Trigonal SnGeN2 from first principles

This crystal was modelled from MgGeN2 (R-3m; itself made from AlN by substitution) by replacing Mg by Sn.

The geometry is from PBE (VASP, 520 eV cutoff) under symmetry constraints. Values from the machine-learned potential PET-OMat-S follow a separate relaxation.

Computing times, on virtual CPUs of a shared server
Method | k-points | One run
PBE (VASP) | 15×15×15 | 3.7 min on 1 CPU
SCAN (VASP) | 15×15×15 | 6.3 min on 2 CPUs
PET-OMat-S | n/a | under 1 s on 1 CPU
One run is the wall time to compute the 4-atom cell from scratch, at fixed geometry with those k-points, plus any analysis of its bands, orbitals and charges, which differs between methods.

A machine-learned potential finds that this structure, once disturbed, distorts and gains at least 172 meV per atom. The density of states is a broadened average over interpolated bands, and can be 20% or more from the value at the Fermi level itself. The Fermi velocity is from interpolated bands, which at times puts it 10 to 20% too low.

The crystal is trigonal (R-3m). Its primitive cell in POSCAR format:
SnGeN2
1.0
-1.5581 2.6987 0
1.5581 2.6987 0
-1.5581 -0.8996 -6.0481
N Sn Ge
2 1 1
Direct
0.2752 0.4495 0.1743
0.7248 0.5505 0.8257
0.5 0 0.5
0 0 0

Property | PBE | PET-OMat-S
Formation energy (eV/atom) | 0.584 | 0.490
Volume per atom (Å³) | 12.72 | 12.63
Density of states at E_F (states/eV per atom) | 0.28 | n/a
Highest phonon at Γ (cm⁻¹) | n/a | 502
Mean Fermi velocity (10⁵ m/s) | 5.0 | n/a

It has no band gap in PBE.

At 0 K, local-orbital PBE in the program SIESTA finds it unstable against strain. In PBE it is unstable against its elements.